Relaxed structures: AgAlO2

In AgAlO2, one Al atom in 8 was replaced by Li, Sb or Te. All runs used one cell of 32 atoms, in which the atoms and the lattice relaxed.

AgAlO2 (P63/mmc), relaxed in PBE0 (VASP):
{"group": "P6_3/mmc", "cell": {"a": 2.885, "c": 12.212}, "sites": [["Ag", "2c", "1/3", "2/3", 0.25], ["Al", "2a", 0, 0, 0], ["O", "4f", "1/3", "2/3", 0.078]]}

Li substituting for Al in AgAlO2 (P63/mmc), 1 in 8, spin-polarized, relaxed in r2SCAN (our DFT code):
{"group": "P-3m1", "cell": {"a": 5.788, "c": 12.107}, "sites": [["Ag", "2d", "1/3", "2/3", 0.7499], ["Ag", "6i", 0.1686, 0.3371, 0.2468], ["Al", "1b", 0, 0, 0.5], ["Al", "3e", 0, 0.5, 0], ["Al", "3f", 0, 0.5, 0.5], ["Li", "1a", 0, 0, 0], ["O", "2d", "1/3", "2/3", 0.5776], ["O", "2d", "1/3", "2/3", 0.9182], ["O", "6i", 0.1663, 0.3326, 0.4211], ["O", "6i", 0.1759, 0.3519, 0.0798]]}

Li substituting for Al in AgAlO2 (P63/mmc), 1 in 8, spin-polarized, relaxed in PBEsol (our DFT code):
{"group": "P-3m1", "cell": {"a": 5.789, "c": 12.04}, "sites": [["Ag", "2d", "1/3", "2/3", 0.75], ["Ag", "6i", 0.1686, 0.3372, 0.2469], ["Al", "1b", 0, 0, 0.5], ["Al", "3e", 0, 0.5, 0], ["Al", "3f", 0, 0.5, 0.5], ["Li", "1a", 0, 0, 0], ["O", "2d", "1/3", "2/3", 0.5782], ["O", "2d", "1/3", "2/3", 0.9179], ["O", "6i", 0.1663, 0.3326, 0.4205], ["O", "6i", 0.1755, 0.3509, 0.0803]]}

Li substituting for Al in AgAlO2 (P63/mmc), 1 in 8, spin-polarized, relaxed in HSE06 (our DFT code):
{"group": "P-3m1", "cell": {"a": 5.809, "c": 12.062}, "sites": [["Ag", "2d", "1/3", "2/3", 0.7495], ["Ag", "6i", 0.1691, 0.3382, 0.2467], ["Al", "1b", 0, 0, 0.5], ["Al", "3e", 0, 0.5, 0], ["Al", "3f", 0, 0.5, 0.5], ["Li", "1a", 0, 0, 0], ["O", "2d", "1/3", "2/3", 0.5771], ["O", "2d", "1/3", "2/3", 0.9182], ["O", "6i", 0.1661, 0.3323, 0.4209], ["O", "6i", 0.1761, 0.3521, 0.0797]]}

Li substituting for Al in AgAlO2 (P63/mmc), 1 in 8, spin-polarized, relaxed in PBE0 (VASP):
{"group": "P-3m1", "cell": {"a": 5.801, "c": 12.055}, "sites": [["Ag", "2d", "1/3", "2/3", 0.7496], ["Ag", "6i", 0.1688, 0.3377, 0.2468], ["Al", "1b", 0, 0, 0.5], ["Al", "3e", 0, 0.5, 0], ["Al", "3f", 0, 0.5, 0.5], ["Li", "1a", 0, 0, 0], ["O", "2d", "1/3", "2/3", 0.5776], ["O", "2d", "1/3", "2/3", 0.9177], ["O", "6i", 0.1663, 0.3327, 0.421], ["O", "6i", 0.1764, 0.3527, 0.0796]]}

Sb substituting for Al in AgAlO2 (P63/mmc), 1 in 8, relaxed in r2SCAN (our DFT code):
{"group": "P-3m1", "cell": {"a": 5.807, "c": 12.842}, "sites": [["Ag", "2d", "1/3", "2/3", 0.7467], ["Ag", "6i", 0.1675, 0.335, 0.2589], ["Al", "1b", 0, 0, 0.5], ["Al", "3e", 0, 0.5, 0], ["Al", "3f", 0, 0.5, 0.5], ["O", "2d", "1/3", "2/3", 0.5756], ["O", "2d", "1/3", "2/3", 0.9276], ["O", "6i", 0.1669, 0.3337, 0.4265], ["O", "6i", 0.1714, 0.3428, 0.078], ["Sb", "1a", 0, 0, 0]]}

Sb substituting for Al in AgAlO2 (P63/mmc), 1 in 8, relaxed in PBEsol (our DFT code):
{"group": "P-3m1", "cell": {"a": 5.859, "c": 12.497}, "sites": [["Ag", "2d", "1/3", "2/3", 0.7483], ["Ag", "6i", 0.1688, 0.3375, 0.2562], ["Al", "1b", 0, 0, 0.5], ["Al", "3e", 0, 0.5, 0], ["Al", "3f", 0, 0.5, 0.5], ["O", "2d", "1/3", "2/3", 0.5773], ["O", "2d", "1/3", "2/3", 0.9228], ["O", "6i", 0.1668, 0.3337, 0.4249], ["O", "6i", 0.1782, 0.3563, 0.082], ["Sb", "1a", 0, 0, 0]]}

Sb substituting for Al in AgAlO2 (P63/mmc), 1 in 8, relaxed in HSE06 (our DFT code):
{"group": "P-3m1", "cell": {"a": 5.823, "c": 12.831}, "sites": [["Ag", "2d", "1/3", "2/3", 0.7468], ["Ag", "6i", 0.167, 0.334, 0.2595], ["Al", "1b", 0, 0, 0.5], ["Al", "3e", 0, 0.5, 0], ["Al", "3f", 0, 0.5, 0.5], ["O", "2d", "1/3", "2/3", 0.5761], ["O", "2d", "1/3", "2/3", 0.9277], ["O", "6i", 0.1671, 0.3342, 0.4268], ["O", "6i", 0.1707, 0.3414, 0.0776], ["Sb", "1a", 0, 0, 0]]}

Sb substituting for Al in AgAlO2 (P63/mmc), 1 in 8, relaxed in PBEsol+D3 (SIESTA):
{"group": "P-3m1", "cell": {"a": 5.862, "c": 12.438}, "sites": [["Ag", "2d", "1/3", "2/3", 0.7489], ["Ag", "6i", 0.1689, 0.3378, 0.2554], ["Al", "1b", 0, 0, 0.5], ["Al", "3e", 0, 0.5, 0], ["Al", "3f", 0, 0.5, 0.5], ["O", "2d", "1/3", "2/3", 0.5779], ["O", "2d", "1/3", "2/3", 0.9213], ["O", "6i", 0.1667, 0.3334, 0.4241], ["O", "6i", 0.1825, 0.3649, 0.0842], ["Sb", "1a", 0, 0, 0]]}

Te substituting for Al in AgAlO2 (P63/mmc), 1 in 8, relaxed in r2SCAN (our DFT code):
{"group": "P-3m1", "cell": {"a": 5.888, "c": 12.569}, "sites": [["Ag", "2d", "1/3", "2/3", 0.7477], ["Ag", "6i", 0.168, 0.3359, 0.2558], ["Al", "1b", 0, 0, 0.5], ["Al", "3e", 0, 0.5, 0], ["Al", "3f", 0, 0.5, 0.5], ["O", "2d", "1/3", "2/3", 0.576], ["O", "2d", "1/3", "2/3", 0.9222], ["O", "6i", 0.1668, 0.3336, 0.4256], ["O", "6i", 0.1829, 0.3657, 0.0807], ["Te", "1a", 0, 0, 0]]}

Te substituting for Al in AgAlO2 (P63/mmc), 1 in 8, relaxed in PBEsol (our DFT code):
{"group": "P-3m1", "cell": {"a": 5.888, "c": 12.479}, "sites": [["Ag", "2d", "1/3", "2/3", 0.7479], ["Ag", "6i", 0.168, 0.336, 0.2557], ["Al", "1b", 0, 0, 0.5], ["Al", "3e", 0, 0.5, 0], ["Al", "3f", 0, 0.5, 0.5], ["O", "2d", "1/3", "2/3", 0.5767], ["O", "2d", "1/3", "2/3", 0.9217], ["O", "6i", 0.1668, 0.3335, 0.4248], ["O", "6i", 0.183, 0.366, 0.082], ["Te", "1a", 0, 0, 0]]}

Te substituting for Al in AgAlO2 (P63/mmc), 1 in 8, relaxed in HSE06 (VASP):
{"group": "P-3m1", "cell": {"a": 5.905, "c": 12.529}, "sites": [["Ag", "2d", "1/3", "2/3", 0.7477], ["Ag", "6i", 0.1679, 0.3359, 0.2557], ["Al", "1b", 0, 0, 0.5], ["Al", "3e", 0, 0.5, 0], ["Al", "3f", 0, 0.5, 0.5], ["O", "2d", "1/3", "2/3", 0.5763], ["O", "2d", "1/3", "2/3", 0.922], ["O", "6i", 0.1668, 0.3337, 0.4254], ["O", "6i", 0.182, 0.364, 0.0803], ["Te", "1a", 0, 0, 0]]}
